Relaxed structures: GeSi3

One point defect at a time was put into GeSi3: Si vacancy (next to 2 Ge and 2 Si); Si vacancy (next to 1 Ge and 3 Si); Ge-on-Si antisite (next to 1 Ge and 3 Si). The perfect cell has 32 atoms. Its lattice was held, and the atoms relaxed.

A neutral Si vacancy (next to 2 Ge and 2 Si) in GeSi3 (Pmm2), 32-atom cell, spin-polarized, relaxed in r2SCAN (VASP):
31
Lattice="0 6.3915 6.6935 0 -6.3915 6.6935 7.7402 -6.3915 0" pbc="T T T"
Si 5.813 -5.206 2.228
Si 1.935 -1.175 2.22
Si 5.77 -8.407 4.427
Si 5.792 -4.378 4.429
Si 1.935 -4.339 4.44
Si 1.935 -1.992 4.432
Si 5.84 -2.016 4.427
Si 1.935 2.085 4.446
Ge 3.662 -7.687 5.414
Ge 7.737 -7.597 5.625
Ge 0.015 -5.211 5.574
Ge 3.855 -5.211 5.574
Ge 3.873 -1.206 5.625
Ge 0.006 1.256 5.589
Ge 3.865 1.256 5.589
Si 3.834 -8.397 7.769
Si 0.008 -4.385 7.843
Si 3.862 -4.385 7.843
Si 0.036 4.386 7.769
Si 0.027 -2.011 7.922
Si 3.843 -2.011 7.922
Si 0.004 2.014 7.864
Si 3.866 2.014 7.864
Si 5.771 -7.585 8.897
Si 1.935 -5.179 8.949
Si 5.798 -5.206 8.921
Si 5.84 -1.193 8.897
Si 1.935 1.172 8.946
Si 1.935 -1.195 9.092
Si 5.818 -4.378 11.123
Ge 0.208 -1.295 12.108

A neutral Si vacancy (next to 2 Ge and 2 Si) in GeSi3 (Pmm2), 32-atom cell, spin-polarized, relaxed in PBEsol (GPAW):
31
Lattice="0 6.3879 6.7008 0 -6.3879 6.7008 7.75 -6.3879 0" pbc="T T T"
Si 5.825 -5.208 2.229
Si 1.937 -1.134 2.229
Si 5.791 -8.41 4.426
Si 5.79 -4.393 4.441
Si 1.937 -4.347 4.435
Si 1.937 -1.995 4.427
Si 5.834 -2.022 4.426
Si 1.937 2.355 4.485
Ge 3.586 -7.784 5.349
Ge 0.034 -5.268 5.577
Ge 3.841 -5.268 5.577
Ge 0.007 -1.181 5.631
Ge 3.868 -1.181 5.631
Ge 0.043 1.294 5.585
Ge 3.832 1.294 5.585
Si 3.824 -8.385 7.763
Si 0.016 -4.39 7.848
Si 3.859 -4.39 7.848
Si 0.051 4.39 7.763
Si 0.049 -2.004 7.933
Si 3.826 -2.004 7.933
Si 0.011 2.011 7.888
Si 3.864 2.011 7.888
Si 5.778 -7.593 8.891
Si 5.8 -5.208 8.93
Si 5.847 -1.205 8.891
Si 1.937 -5.11 9.027
Si 1.937 1.135 8.96
Si 1.937 -1.248 9.209
Si 5.835 -4.393 11.142
Ge 0.289 -1.396 12.05

A neutral Si vacancy (next to 1 Ge and 3 Si) in GeSi3 (Pmm2), 32-atom cell, spin-polarized, relaxed in r2SCAN (VASP):
31
Lattice="0 6.3915 6.6935 0 -6.3915 6.6935 7.7402 -6.3915 0" pbc="T T T"
Si 5.816 -5.189 2.221
Si 1.914 -1.176 2.276
Si 5.844 -2.026 4.339
Si 1.93 -4.369 4.417
Si 5.815 -4.387 4.428
Si 1.925 2.004 4.428
Si 5.855 -8.401 4.505
Si 1.885 -2.009 4.505
Ge 3.838 -7.624 5.543
Ge 3.902 -1.232 5.543
Ge 0 -5.156 5.58
Ge 3.863 -5.165 5.568
Ge 0 1.18 5.595
Ge 3.877 1.227 5.568
Ge 0 5.165 5.562
Ge 0 -1.284 5.901
Si 3.852 -8.401 7.84
Si 0 -4.353 7.834
Si 3.871 -4.381 7.839
Si 3.888 -2.009 7.84
Si 0 2.037 7.836
Si 3.869 2.01 7.839
Si 0 4.398 7.846
Si 5.832 -7.576 8.822
Si 1.908 -1.184 8.822
Si 1.924 -5.189 8.915
Si 5.809 -5.21 8.908
Si 1.932 1.181 8.908
Si 5.826 -1.176 8.97
Si 1.897 -2.026 11.033
Si 5.811 -4.369 11.111

A neutral Si vacancy (next to 1 Ge and 3 Si) in GeSi3 (Pmm2), 32-atom cell, spin-polarized, relaxed in PBEsol (GPAW) (doubtful):
31
Lattice="0 6.3879 6.7008 0 -6.3879 6.7008 7.75 -6.3879 0" pbc="T T T"
Si 5.854 -5.15 2.214
Si 1.901 -1.147 2.286
Si 5.863 -2.019 4.298
Si 1.921 -4.371 4.408
Si 5.827 -4.384 4.438
Si 1.923 2.004 4.438
Si 5.902 -8.385 4.526
Si 1.847 -1.997 4.526
Ge 3.841 -7.634 5.533
Ge 3.909 -1.246 5.533
Ge 3.862 -5.163 5.578
Ge 0 1.149 5.608
Ge 3.888 1.225 5.578
Ge 0 5.192 5.564
Ge 0 -5.096 5.654
Ge 0 -1.33 6.093
Si 0 2.035 7.848
Si 0 4.4 7.849
Si 3.848 -8.399 7.856
Si 3.89 -4.395 7.865
Si 0 -4.11 7.891
Si 3.902 -2.012 7.856
Si 3.86 1.993 7.865
Si 5.95 -7.675 8.717
Si 1.8 -1.287 8.717
Si 5.838 -5.271 8.91
Si 1.896 -5.15 8.914
Si 1.912 1.117 8.91
Si 5.848 -1.147 8.987
Si 1.887 -2.019 10.999
Si 5.829 -4.371 11.109

A neutral Ge-on-Si antisite (next to 1 Ge and 3 Si) in GeSi3 (Pmm2), 32-atom cell, relaxed in r2SCAN (VASP):
32
Lattice="0 6.3915 6.6935 0 -6.3915 6.6935 7.7402 -6.3915 0" pbc="T T T"
Si 5.802 -5.212 2.229
Si 1.936 -1.195 2.224
Si 5.802 -8.407 4.42
Si 1.936 -4.374 4.43
Si 5.803 -4.373 4.423
Si 1.939 -2.015 4.42
Si 5.797 -2.014 4.433
Si 1.937 2.018 4.423
Ge 0 -1.213 5.546
Ge 3.875 -7.617 5.585
Ge 0 -5.172 5.575
Ge 3.872 -5.162 5.581
Ge 3.865 -1.226 5.585
Ge 0 1.238 5.575
Ge 3.869 1.23 5.581
Ge 0 5.156 5.576
Si 3.869 -8.401 7.846
Si 0 -4.419 7.845
Si 3.867 -4.379 7.845
Si 3.871 -2.009 7.846
Si 0 2.006 7.846
Si 3.873 2.012 7.845
Si 0 4.379 7.844
Ge 0 -2.013 7.85
Si 5.777 -7.566 8.94
Si 1.938 -5.212 8.922
Si 5.8 -5.195 8.924
Si 1.963 -1.175 8.94
Si 5.804 -1.195 8.917
Si 1.94 1.196 8.924
Si 5.805 -4.374 11.123
Si 1.943 -2.014 11.126

A neutral Ge-on-Si antisite (next to 1 Ge and 3 Si) in GeSi3 (Pmm2), 32-atom cell, relaxed in PBEsol (GPAW):
32
Lattice="0 6.3879 6.7008 0 -6.3879 6.7008 7.75 -6.3879 0" pbc="T T T"
Si 5.809 -5.21 2.231
Si 1.939 -1.195 2.224
Si 5.808 -8.402 4.421
Si 1.938 -4.372 4.431
Si 5.811 -4.371 4.424
Si 1.942 -2.014 4.421
Si 5.804 -2.013 4.434
Si 1.939 2.017 4.424
Ge 3.881 -7.614 5.592
Ge 0 -5.168 5.582
Ge 3.877 -5.157 5.588
Ge 0 -1.214 5.551
Ge 3.869 -1.226 5.592
Ge 0 1.239 5.582
Ge 3.873 1.23 5.588
Ge 0 5.151 5.583
Si 3.874 -8.396 7.859
Si 0 -4.421 7.857
Si 3.871 -4.376 7.858
Ge 0 -2.011 7.86
Si 3.876 -2.008 7.859
Si 0 2.005 7.859
Si 3.879 2.012 7.858
Si 0 4.376 7.856
Si 1.941 -5.21 8.932
Si 5.807 -5.19 8.933
Si 5.811 -1.195 8.925
Si 1.943 1.198 8.933
Si 5.782 -7.559 8.951
Si 1.968 -1.171 8.951
Si 5.812 -4.372 11.132
Si 1.946 -2.013 11.135
